Relaxed structures: KBO2

One point defect at a time was put into KBO2: B vacancy; O vacancy (6-fold site); O vacancy (4-fold site). The perfect cell has 48 atoms. Its lattice was held, and the atoms relaxed.

KBO2 (R-3c), relaxed in r2SCAN+D4:
{"group": "R-3c", "cell": {"a": 12.724, "c": 7.168}, "sites": [["B", "18e", 0, 0.1134, 0.25], ["K", "18e", 0, 0.4392, 0.25], ["O", "18e", 0, 0.1085, 0.75], ["O", "18e", 0, 0.2167, 0.25]]}

A neutral B vacancy in KBO2 (R-3c), 48-atom cell, spin-polarized, relaxed in HSE06:
47
Lattice="0 7.3827 4.95 6.3936 3.6913 -4.95 -6.3936 3.6913 -4.95" pbc="T T T"
O 1.411 7.367 -8.171
B 0.74 6.132 -8.12
O -0.666 6.194 -8.116
B -1.402 7.396 -8.08
B 0.767 8.614 -8.085
O -0.643 8.583 -8.047
K 0.773 11.125 -5.667
K -3.42 6.161 -5.561
K 2.608 4.913 -5.53
O 1.644 7.793 -4.819
O -1.117 7.318 -4.496
B -0.619 8.598 -4.44
O 0.806 8.795 -4.383
O -1.334 9.703 -4.375
O -1.306 4.964 -4.309
B -0.498 6.033 -4.232
O 0.812 5.983 -3.894
O 3.678 3.714 -3.129
O -4.954 6.052 -3.108
K -3.472 8.58 -3.117
K 2.762 9.974 -3.082
O 1.386 12.371 -3.141
K 0.777 3.587 -2.998
O 4.965 8.678 -2.001
K -2.776 4.891 -1.926
K 3.458 6.153 -1.939
O -3.701 11.075 -1.874
K -0.757 11.077 -1.869
O -1.453 2.361 -1.648
B 0.756 6.134 -0.582
O -0.654 6.17 -0.572
O -2.726 7.347 -0.624
B -1.412 7.355 -0.61
O 1.401 7.386 -0.591
O -0.675 8.557 -0.628
B 0.732 8.623 -0.628
O 1.378 9.765 -0.64
O 1.431 5.008 -0.544
K -0.54 3.688 0.634
K 3.602 8.574 0.569
K -2.761 9.888 0.622
B -0.776 6.126 3.025
O 0.632 6.185 3.006
O -1.441 7.363 3.139
B 1.38 7.378 3.109
B -0.791 8.609 3.239
O 0.619 8.559 3.244

A neutral B vacancy in KBO2 (R-3c), 48-atom cell, spin-polarized, relaxed in PBEsol:
47
Lattice="0 7.339 4.8526 6.3558 3.6695 -4.8526 -6.3558 3.6695 -4.8526" pbc="T T T"
O -0.676 6.146 -7.958
B 0.738 6.087 -7.965
O 1.417 7.325 -8.022
B -1.414 7.357 -7.928
O -0.65 8.551 -7.902
B 0.769 8.579 -7.939
K 0.773 11.064 -5.562
K -3.4 6.128 -5.455
K 2.58 4.912 -5.423
O 1.7 7.746 -4.704
O -1.114 7.27 -4.404
B -0.604 8.557 -4.362
O 0.822 8.763 -4.309
O -1.323 9.67 -4.302
O -1.307 4.906 -4.216
B -0.499 5.987 -4.123
O 0.807 5.922 -3.748
O 3.621 3.694 -3.072
O -4.907 6.044 -3.061
K -3.443 8.534 -3.066
O 1.387 12.275 -3.078
K 2.749 9.904 -3.021
K 0.779 3.533 -2.937
K 3.402 6.136 -1.954
O 4.92 8.597 -1.96
K -2.78 4.859 -1.866
O -3.645 11.01 -1.836
K -0.749 11.005 -1.843
O -1.462 2.369 -1.609
O -0.662 6.118 -0.564
B 0.757 6.084 -0.578
O -2.741 7.309 -0.617
B -1.42 7.313 -0.602
O 1.408 7.342 -0.578
O -0.682 8.524 -0.619
B 0.734 8.584 -0.615
O 1.383 9.734 -0.624
O 1.438 4.952 -0.54
K 3.586 8.523 0.546
K -0.538 3.672 0.621
K -2.744 9.822 0.618
O 0.637 6.134 2.933
B -0.779 6.075 2.967
O -1.452 7.316 3.093
B 1.39 7.332 3.053
O 0.624 8.517 3.21
B -0.795 8.566 3.193

A neutral B vacancy in KBO2 (R-3c), 48-atom cell, spin-polarized, relaxed in r2SCAN:
47
Lattice="0 7.3603 4.8321 6.3742 3.6802 -4.8321 -6.3742 3.6802 -4.8321" pbc="T T T"
O 1.412 7.347 -7.994
B 0.738 6.11 -7.935
O -0.672 6.173 -7.928
B -1.412 7.379 -7.894
O -0.645 8.568 -7.862
B 0.771 8.6 -7.904
K 0.784 11.101 -5.54
K 2.586 4.922 -5.394
K -3.415 6.155 -5.433
O 1.692 7.756 -4.69
O -1.108 7.294 -4.397
B -0.607 8.578 -4.356
O 0.816 8.785 -4.3
O -1.325 9.685 -4.298
O -1.295 4.934 -4.197
B -0.497 6.014 -4.101
O 0.802 5.961 -3.709
O 3.647 3.706 -3.062
K -3.457 8.544 -3.051
O 1.385 12.324 -3.068
O -4.927 6.049 -3.045
K 2.752 9.937 -3.01
K 0.789 3.543 -2.92
K -2.78 4.859 -1.856
K 3.425 6.169 -1.945
O 4.94 8.636 -1.947
O -3.674 11.041 -1.828
K -0.763 11.036 -1.838
O -1.459 2.363 -1.611
O -0.659 6.142 -0.558
B 0.757 6.104 -0.573
O -2.734 7.327 -0.613
B -1.417 7.331 -0.598
O 1.402 7.362 -0.569
O -0.679 8.538 -0.618
B 0.733 8.602 -0.608
O 1.378 9.749 -0.615
O 1.434 4.976 -0.539
K 3.601 8.536 0.549
K -0.556 3.681 0.619
K -2.744 9.86 0.615
O 0.632 6.161 2.915
B -0.781 6.099 2.955
B 1.385 7.353 3.04
O -1.45 7.337 3.084
O 0.619 8.534 3.201
B -0.796 8.585 3.178

A neutral B vacancy in KBO2 (R-3c), 48-atom cell, spin-polarized, relaxed in r2SCAN+D4:
47
Lattice="0 7.3463 4.7784 6.3621 3.6732 -4.7784 -6.3621 3.6732 -4.7784" pbc="T T T"
B 0.739 6.099 -7.851
O 1.413 7.335 -7.914
O -0.67 6.16 -7.842
B -1.409 7.365 -7.804
O -0.643 8.554 -7.769
B 0.772 8.586 -7.818
K 0.783 11.082 -5.477
K -3.412 6.145 -5.374
K 2.584 4.912 -5.33
O 1.689 7.743 -4.639
O -1.112 7.281 -4.358
B -0.61 8.565 -4.313
O -1.33 9.671 -4.258
O -1.293 4.923 -4.152
O 0.811 8.77 -4.249
B -0.499 6.005 -4.056
O 0.799 5.957 -3.661
O 3.639 3.701 -3.027
O -4.914 6.042 -3.01
K -3.451 8.521 -3.015
K 2.748 9.915 -2.977
O 1.385 12.299 -3.035
K 0.788 3.539 -2.886
K 3.432 6.162 -1.914
O 4.928 8.617 -1.923
K -2.775 4.844 -1.832
O -3.663 11.019 -1.808
K -0.762 11.014 -1.819
O -1.459 2.361 -1.597
O -0.658 6.127 -0.552
B 0.758 6.089 -0.567
O -2.731 7.311 -0.606
B -1.416 7.315 -0.593
O 1.402 7.346 -0.56
O -0.679 8.521 -0.614
B 0.733 8.586 -0.599
O 1.377 9.732 -0.603
O 1.434 4.961 -0.534
K 3.593 8.517 0.549
K -0.561 3.673 0.613
K -2.735 9.841 0.607
B -0.781 6.086 2.923
O 0.63 6.146 2.879
B 1.384 7.338 3.005
O -1.45 7.324 3.051
B -0.795 8.57 3.142
O 0.619 8.518 3.166

A neutral O vacancy (6-fold site) in KBO2 (R-3c), 48-atom cell, relaxed in HSE06:
47
Lattice="0 7.3827 4.95 6.3936 3.6913 -4.95 -6.3936 3.6913 -4.95" pbc="T T T"
B 0.713 6.138 -8.076
O 1.375 7.382 -8.125
B 0.723 8.628 -8.074
O -0.696 6.198 -8.046
B -1.441 7.394 -8.043
O -0.686 8.585 -8.043
K 2.772 4.863 -5.58
K -3.572 6.196 -5.574
K 0.77 11.054 -5.584
O 0.706 6.208 -4.362
O -1.358 5.003 -4.34
B -0.709 6.143 -4.345
O -1.378 7.383 -4.331
B 1.486 7.383 -4.331
B -0.709 8.622 -4.318
O 0.706 8.557 -4.301
O -1.358 9.763 -4.322
K 0.77 3.711 -3.079
O 3.64 3.708 -3.09
O -5.01 6.072 -3.116
K -3.572 8.569 -3.088
K 2.772 9.903 -3.082
O 1.364 12.382 -3.119
K -2.818 4.877 -1.901
O 5.004 8.69 -1.889
O -3.656 11.074 -1.856
K -0.766 11.074 -1.856
O -1.389 2.384 -1.823
K 3.576 6.197 -1.812
O 1.383 5.002 -0.596
B 0.723 6.137 -0.588
O -0.686 6.18 -0.619
O -2.753 7.366 -0.623
B -1.441 7.371 -0.619
O -0.696 8.568 -0.617
B 0.713 8.627 -0.586
O 1.364 9.766 -0.594
O 1.375 7.384 -0.538
K -0.709 3.691 0.619
K 3.582 8.574 0.628
K -2.812 9.883 0.61
B -0.734 6.135 3.077
O 0.675 6.189 3.079
O -1.393 7.383 3.094
B 1.426 7.383 3.094
B -0.734 8.63 3.111
O 0.675 8.577 3.109

A neutral O vacancy (6-fold site) in KBO2 (R-3c), 48-atom cell, relaxed in PBEsol:
47
Lattice="0 7.339 4.8526 6.3558 3.6695 -4.8526 -6.3558 3.6695 -4.8526" pbc="T T T"
O 1.384 7.34 -7.976
O -0.699 6.148 -7.884
B 0.718 6.091 -7.92
B -1.446 7.352 -7.884
O -0.69 8.551 -7.882
B 0.727 8.591 -7.917
K 2.76 4.835 -5.471
K -3.55 6.157 -5.466
K 0.763 10.988 -5.474
O -1.365 4.946 -4.255
B -0.714 6.094 -4.261
O 0.71 6.159 -4.282
O -1.388 7.339 -4.246
B 1.489 7.339 -4.246
O 0.71 8.519 -4.21
B -0.714 8.584 -4.231
O -1.365 9.732 -4.237
O -4.965 6.064 -3.054
O 1.372 12.284 -3.057
K 0.763 3.69 -3.018
O 3.589 3.688 -3.03
K -3.55 8.521 -3.026
K 2.76 9.843 -3.021
K -2.805 4.849 -1.861
O 4.96 8.612 -1.852
O -1.395 2.397 -1.787
K 3.55 6.159 -1.778
O -3.602 11.009 -1.82
K -0.756 11.009 -1.82
O 1.391 4.945 -0.586
O -0.69 6.127 -0.61
B 0.727 6.087 -0.575
O -2.767 7.321 -0.61
B -1.446 7.326 -0.608
O -0.699 8.53 -0.608
B 0.718 8.587 -0.573
O 1.372 9.733 -0.582
O 1.384 7.338 -0.516
K -0.7 3.67 0.607
K 3.562 8.527 0.615
K -2.794 9.821 0.598
B -0.735 6.087 3.016
O 0.681 6.137 3.019
O -1.4 7.339 3.033
B 1.434 7.339 3.033
O 0.681 8.541 3.047
B -0.735 8.591 3.049

A neutral O vacancy (6-fold site) in KBO2 (R-3c), 48-atom cell, relaxed in r2SCAN:
47
Lattice="0 7.3603 4.8321 6.3742 3.6802 -4.8321 -6.3742 3.6802 -4.8321" pbc="T T T"
B 0.718 6.116 -7.89
O -0.695 6.175 -7.854
B -1.444 7.374 -7.852
O 1.379 7.363 -7.949
B 0.727 8.613 -7.886
O -0.687 8.568 -7.849
K 0.775 11.018 -5.451
K 2.761 4.833 -5.447
K -3.567 6.186 -5.444
O 0.704 6.183 -4.273
O -1.365 4.974 -4.24
B -0.714 6.117 -4.247
O -1.384 7.36 -4.228
B 1.49 7.36 -4.228
O 0.704 8.538 -4.183
B -0.714 8.604 -4.209
O -1.365 9.747 -4.216
K 0.775 3.702 -3.005
O 3.616 3.699 -3.018
O -4.987 6.07 -3.041
K -3.567 8.535 -3.012
K 2.761 9.888 -3.01
O 1.37 12.335 -3.046
K -2.804 4.855 -1.859
O -1.393 2.39 -1.782
K 3.57 6.185 -1.765
O 4.981 8.65 -1.842
O -3.629 11.04 -1.812
K -0.768 11.04 -1.812
O 1.387 4.971 -0.583
B 0.727 6.108 -0.57
O -0.687 6.152 -0.607
O -2.759 7.341 -0.606
B -1.444 7.347 -0.605
O -0.695 8.546 -0.602
B 0.718 8.605 -0.566
O 1.37 9.746 -0.578
O 1.379 7.357 -0.507
K -0.718 3.68 0.604
K 3.58 8.54 0.614
K -2.795 9.861 0.594
B -0.736 6.109 3.005
O 0.677 6.163 3.007
O -1.396 7.36 3.02
B 1.431 7.36 3.02
B -0.736 8.611 3.036
O 0.677 8.557 3.033

A neutral O vacancy (6-fold site) in KBO2 (R-3c), 48-atom cell, relaxed in r2SCAN+D4:
47
Lattice="0 7.3463 4.7784 6.3621 3.6732 -4.7784 -6.3621 3.6732 -4.7784" pbc="T T T"
O 1.378 7.35 -7.865
B 0.718 6.103 -7.803
O -0.694 6.162 -7.765
B -1.443 7.36 -7.764
O -0.687 8.554 -7.762
B 0.726 8.598 -7.8
K 2.757 4.825 -5.385
K -3.558 6.172 -5.384
K 0.771 10.999 -5.391
O -1.363 4.961 -4.19
B -0.713 6.104 -4.198
O 0.705 6.169 -4.224
O -1.383 7.346 -4.181
B 1.491 7.346 -4.181
B -0.713 8.589 -4.164
O -1.363 9.731 -4.172
O 0.705 8.523 -4.138
K 0.771 3.694 -2.971
O 3.605 3.692 -2.985
O -4.976 6.062 -3.007
K -3.558 8.52 -2.979
K 2.757 9.867 -2.977
O 1.37 12.309 -3.013
O -1.393 2.389 -1.761
K -2.802 4.844 -1.832
K 3.56 6.175 -1.752
O 4.969 8.631 -1.823
O -3.619 11.019 -1.792
K -0.765 11.019 -1.792
O 1.386 4.958 -0.577
O -0.687 6.139 -0.6
B 0.726 6.094 -0.562
O -2.757 7.327 -0.599
B -1.443 7.332 -0.598
O -0.694 8.531 -0.598
B 0.718 8.589 -0.559
O 1.37 9.73 -0.571
O 1.378 7.343 -0.497
K -0.718 3.673 0.597
K 3.574 8.524 0.607
K -2.789 9.842 0.588
B -0.735 6.096 2.97
O 0.676 6.15 2.972
O -1.395 7.346 2.987
B 1.43 7.346 2.987
O 0.676 8.543 3.001
B -0.735 8.596 3.003

A neutral O vacancy (4-fold site) in KBO2 (R-3c), 48-atom cell, relaxed in HSE06:
47
Lattice="0 7.3827 4.95 6.3936 3.6913 -4.95 -6.3936 3.6913 -4.95" pbc="T T T"
B 0.687 6.113 -8.061
O -0.721 6.174 -8.08
B -1.46 7.375 -8.076
O 1.356 7.354 -8.051
O -0.703 8.56 -8.099
B 0.705 8.606 -8.068
K 2.837 4.884 -5.587
K -3.596 6.279 -5.608
K 0.711 10.972 -5.55
B -0.622 8.281 -4.354
O -1.472 9.28 -4.404
O -1.472 5.485 -4.259
O 0.795 6.208 -4.324
B -0.622 6.484 -4.308
B 1.577 7.383 -4.331
O 2.89 7.383 -4.331
O 0.795 8.557 -4.339
O 3.621 3.692 -3.11
K 0.711 3.793 -3.113
O -5.03 6.049 -3.11
K -3.596 8.486 -3.054
K 2.837 9.881 -3.076
O 1.332 12.353 -3.107
O -1.355 2.381 -1.958
K -2.804 4.903 -1.884
O -3.616 11.074 -1.856
K -0.79 11.074 -1.856
K 3.589 6.171 -1.828
O 5.039 8.693 -1.754
O 1.363 5.025 -0.602
O -0.703 6.205 -0.564
B 0.705 6.159 -0.594
O -2.772 7.383 -0.602
B -1.46 7.391 -0.587
O 1.356 7.411 -0.612
O -0.721 8.592 -0.583
B 0.687 8.652 -0.602
O 1.332 9.795 -0.605
K -0.775 3.691 0.619
K 3.5 8.611 0.629
K -2.893 9.846 0.609
B -0.695 8.63 3.036
O 0.715 8.576 3.035
O -1.351 7.383 3.094
B 1.464 7.383 3.094
B -0.695 6.135 3.152
O 0.715 6.189 3.152

A neutral O vacancy (4-fold site) in KBO2 (R-3c), 48-atom cell, relaxed in PBEsol:
47
Lattice="0 7.339 4.8526 6.3558 3.6695 -4.8526 -6.3558 3.6695 -4.8526" pbc="T T T"
O -0.724 6.122 -7.929
B 0.691 6.065 -7.902
B -1.465 7.331 -7.922
O 1.366 7.311 -7.887
O -0.706 8.525 -7.944
B 0.709 8.568 -7.908
K 2.821 4.858 -5.48
K -3.575 6.243 -5.5
K 0.705 10.911 -5.439
B -0.632 8.239 -4.267
O -1.481 9.251 -4.313
O -1.481 5.427 -4.179
O 0.792 6.157 -4.242
B -0.632 6.439 -4.225
B 1.576 7.339 -4.246
O 2.898 7.339 -4.246
O 0.792 8.521 -4.25
O 3.57 3.67 -3.054
K 0.705 3.767 -3.053
O -4.985 6.04 -3.047
K -3.575 8.435 -2.992
K 2.821 9.82 -3.012
O 1.341 12.254 -3.045
O -1.362 2.394 -1.915
K -2.791 4.875 -1.842
K 3.565 6.133 -1.797
O -3.564 11.009 -1.82
K -0.783 11.009 -1.82
O 4.994 8.615 -1.725
O 1.371 4.968 -0.593
B 0.709 6.11 -0.584
O -2.786 7.339 -0.586
B -1.465 7.347 -0.57
O 1.366 7.367 -0.605
O -0.724 8.556 -0.563
B 0.691 8.613 -0.59
O 1.341 9.763 -0.595
O -0.706 6.153 -0.548
K -0.763 3.67 0.607
K 3.481 8.557 0.614
K -2.875 9.79 0.599
O -1.359 7.339 3.033
B 1.47 7.339 3.033
O 0.72 8.541 2.973
B -0.697 8.592 2.977
B -0.697 6.086 3.089
O 0.72 6.137 3.093

A neutral O vacancy (4-fold site) in KBO2 (R-3c), 48-atom cell, relaxed in r2SCAN:
47
Lattice="0 7.3603 4.8321 6.3742 3.6802 -4.8321 -6.3742 3.6802 -4.8321" pbc="T T T"
O -0.72 6.147 -7.904
B 0.691 6.087 -7.87
O 1.36 7.332 -7.85
B -1.463 7.35 -7.897
O -0.704 8.54 -7.919
B 0.708 8.587 -7.877
K 2.823 4.862 -5.46
K -3.594 6.275 -5.478
K 0.717 10.945 -5.412
O -1.476 9.275 -4.288
O -1.476 5.445 -4.168
O 0.789 6.184 -4.226
B -0.636 6.458 -4.21
B 1.573 7.36 -4.228
O 2.889 7.36 -4.228
B -0.636 8.263 -4.246
O 0.789 8.537 -4.23
O 3.596 3.678 -3.048
K 0.717 3.776 -3.044
O -5.007 6.044 -3.034
K -3.594 8.446 -2.978
K 2.823 9.859 -2.996
O 1.339 12.303 -3.031
O -1.356 2.388 -1.898
K -2.794 4.878 -1.828
K 3.58 6.162 -1.797
O -3.589 11.04 -1.812
K -0.799 11.04 -1.812
O 5.018 8.652 -1.726
O 1.368 4.997 -0.59
B 0.708 6.134 -0.58
O -2.778 7.362 -0.576
B -1.463 7.37 -0.559
O 1.36 7.388 -0.606
O -0.72 8.574 -0.552
B 0.691 8.634 -0.586
O 1.339 9.778 -0.593
O -0.704 6.181 -0.537
K -0.774 3.68 0.604
K 3.504 8.558 0.609
K -2.87 9.842 0.599
O -1.353 7.36 3.02
B 1.469 7.36 3.02
B -0.695 8.612 2.968
O 0.718 8.558 2.961
B -0.695 6.109 3.072
O 0.718 6.163 3.079

A neutral O vacancy (4-fold site) in KBO2 (R-3c), 48-atom cell, relaxed in r2SCAN+D4:
47
Lattice="0 7.3463 4.7784 6.3621 3.6732 -4.7784 -6.3621 3.6732 -4.7784" pbc="T T T"
O -0.719 6.133 -7.822
B 0.691 6.073 -7.783
B -1.461 7.336 -7.813
O 1.36 7.318 -7.757
O -0.703 8.525 -7.834
B 0.708 8.572 -7.788
K 2.818 4.854 -5.402
K -3.59 6.262 -5.418
K 0.713 10.924 -5.349
O 0.786 6.171 -4.183
B -0.637 6.443 -4.167
B 1.57 7.346 -4.181
O 2.886 7.346 -4.181
B -0.637 8.249 -4.196
O 0.786 8.522 -4.179
O -1.474 9.265 -4.232
O -1.474 5.428 -4.13
O 3.586 3.671 -3.016
K 0.713 3.768 -3.014
O -4.995 6.035 -3
K 2.818 9.838 -2.961
O 1.34 12.276 -2.997
K -3.59 8.43 -2.944
O -1.355 2.388 -1.874
K -2.788 4.87 -1.808
K 3.574 6.15 -1.776
O -3.578 11.019 -1.792
K -0.8 11.019 -1.792
O 5.007 8.632 -1.709
O 1.367 4.984 -0.584
B 0.708 6.121 -0.574
O -2.776 7.348 -0.568
O 1.36 7.374 -0.605
B 0.691 8.619 -0.58
O 1.34 9.763 -0.587
O -0.703 6.168 -0.529
B -1.461 7.357 -0.55
O -0.719 8.56 -0.54
K -0.771 3.673 0.597
K 3.497 8.541 0.601
K -2.865 9.825 0.594
O 0.719 8.543 2.923
B -0.694 8.597 2.935
B -0.694 6.095 3.038
O 0.719 6.15 3.05
O -1.351 7.346 2.987
B 1.468 7.346 2.987
